Relaxed structures: Sc5Al2N7

Biaxial strain was applied to Sc5Al2N7 in the (0001) plane. Positive strain is tensile. Indices refer to the conventional cell of the ordered crystal (R-3m). On the cubic axes of the simpler crystal in which Al and Sc aren't told apart, (0001) is of the type {111}. The atoms and the rest of the lattice relaxed, so that the only stress is the imposed one.

Sc5Al2N7 (R-3m), relaxed in r2SCAN:
{"group": "R-3m", "cell": {"a": 3.101, "c": 52.898}, "sites": [["Al", "6c", 0, 0, 0.4291], ["N", "3b", 0, 0, 0.5], ["N", "6c", 0, 0, 0.0745], ["N", "6c", 0, 0, 0.2163], ["N", "6c", 0, 0, 0.3581], ["Sc", "3a", 0, 0, 0], ["Sc", "6c", 0, 0, 0.1418], ["Sc", "6c", 0, 0, 0.2837]]}

Sc5Al2N7 (R-3m), relaxed in PBEsol:
{"group": "R-3m", "cell": {"a": 3.087, "c": 52.591}, "sites": [["Al", "6c", 0, 0, 0.429], ["N", "3b", 0, 0, 0.5], ["N", "6c", 0, 0, 0.0743], ["N", "6c", 0, 0, 0.2162], ["N", "6c", 0, 0, 0.3581], ["Sc", "3a", 0, 0, 0], ["Sc", "6c", 0, 0, 0.1418], ["Sc", "6c", 0, 0, 0.2837]]}

Sc5Al2N7 (R-3m), +0.5% biaxial strain in the (0001) plane, relaxed in r2SCAN:
{"group": "R-3m", "cell": {"a": 3.116, "c": 52.8}, "sites": [["Al", "6c", 0, 0, 0.4291], ["N", "3b", 0, 0, 0.5], ["N", "6c", 0, 0, 0.0744], ["N", "6c", 0, 0, 0.2163], ["N", "6c", 0, 0, 0.3581], ["Sc", "3a", 0, 0, 0], ["Sc", "6c", 0, 0, 0.1418], ["Sc", "6c", 0, 0, 0.2837]]}

Sc5Al2N7 (R-3m), +0.5% biaxial strain in the (0001) plane, relaxed in PBEsol:
{"group": "R-3m", "cell": {"a": 3.103, "c": 52.484}, "sites": [["Al", "6c", 0, 0, 0.429], ["N", "3b", 0, 0, 0.5], ["N", "6c", 0, 0, 0.0743], ["N", "6c", 0, 0, 0.2162], ["N", "6c", 0, 0, 0.3581], ["Sc", "3a", 0, 0, 0], ["Sc", "6c", 0, 0, 0.1418], ["Sc", "6c", 0, 0, 0.2837]]}

Sc5Al2N7 (R-3m), +1% biaxial strain in the (0001) plane, relaxed in r2SCAN:
{"group": "R-3m", "cell": {"a": 3.132, "c": 52.702}, "sites": [["Al", "6c", 0, 0, 0.4291], ["N", "3b", 0, 0, 0.5], ["N", "6c", 0, 0, 0.0744], ["N", "6c", 0, 0, 0.2163], ["N", "6c", 0, 0, 0.3581], ["Sc", "3a", 0, 0, 0], ["Sc", "6c", 0, 0, 0.1418], ["Sc", "6c", 0, 0, 0.2837]]}

Sc5Al2N7 (R-3m), +1% biaxial strain in the (0001) plane, relaxed in PBEsol:
{"group": "R-3m", "cell": {"a": 3.118, "c": 52.376}, "sites": [["Al", "6c", 0, 0, 0.429], ["N", "3b", 0, 0, 0.5], ["N", "6c", 0, 0, 0.0743], ["N", "6c", 0, 0, 0.2162], ["N", "6c", 0, 0, 0.3581], ["Sc", "3a", 0, 0, 0], ["Sc", "6c", 0, 0, 0.1418], ["Sc", "6c", 0, 0, 0.2837]]}

Sc5Al2N7 (R-3m), +1.5% biaxial strain in the (0001) plane, relaxed in r2SCAN:
{"group": "R-3m", "cell": {"a": 3.147, "c": 52.604}, "sites": [["Al", "6c", 0, 0, 0.4291], ["N", "3b", 0, 0, 0.5], ["N", "6c", 0, 0, 0.0744], ["N", "6c", 0, 0, 0.2162], ["N", "6c", 0, 0, 0.3581], ["Sc", "3a", 0, 0, 0], ["Sc", "6c", 0, 0, 0.1418], ["Sc", "6c", 0, 0, 0.2837]]}

Sc5Al2N7 (R-3m), +1.5% biaxial strain in the (0001) plane, relaxed in PBEsol:
{"group": "R-3m", "cell": {"a": 3.134, "c": 52.269}, "sites": [["Al", "6c", 0, 0, 0.429], ["N", "3b", 0, 0, 0.5], ["N", "6c", 0, 0, 0.0742], ["N", "6c", 0, 0, 0.2161], ["N", "6c", 0, 0, 0.3581], ["Sc", "3a", 0, 0, 0], ["Sc", "6c", 0, 0, 0.1418], ["Sc", "6c", 0, 0, 0.2838]]}

Sc5Al2N7 (R-3m), +1.5% biaxial strain in the (0001) plane, other dimensions held, relaxed in r2SCAN:
{"group": "R-3m", "cell": {"a": 3.147, "c": 52.899}, "sites": [["Al", "6c", 0, 0, 0.4291], ["N", "3b", 0, 0, 0.5], ["N", "6c", 0, 0, 0.0744], ["N", "6c", 0, 0, 0.2162], ["N", "6c", 0, 0, 0.3581], ["Sc", "3a", 0, 0, 0], ["Sc", "6c", 0, 0, 0.1418], ["Sc", "6c", 0, 0, 0.2837]]}

Sc5Al2N7 (R-3m), +1.5% biaxial strain in the (0001) plane, other dimensions held, relaxed in PBEsol:
{"group": "R-3m", "cell": {"a": 3.134, "c": 52.591}, "sites": [["Al", "6c", 0, 0, 0.429], ["N", "3b", 0, 0, 0.5], ["N", "6c", 0, 0, 0.0742], ["N", "6c", 0, 0, 0.2161], ["N", "6c", 0, 0, 0.3581], ["Sc", "3a", 0, 0, 0], ["Sc", "6c", 0, 0, 0.1418], ["Sc", "6c", 0, 0, 0.2838]]}
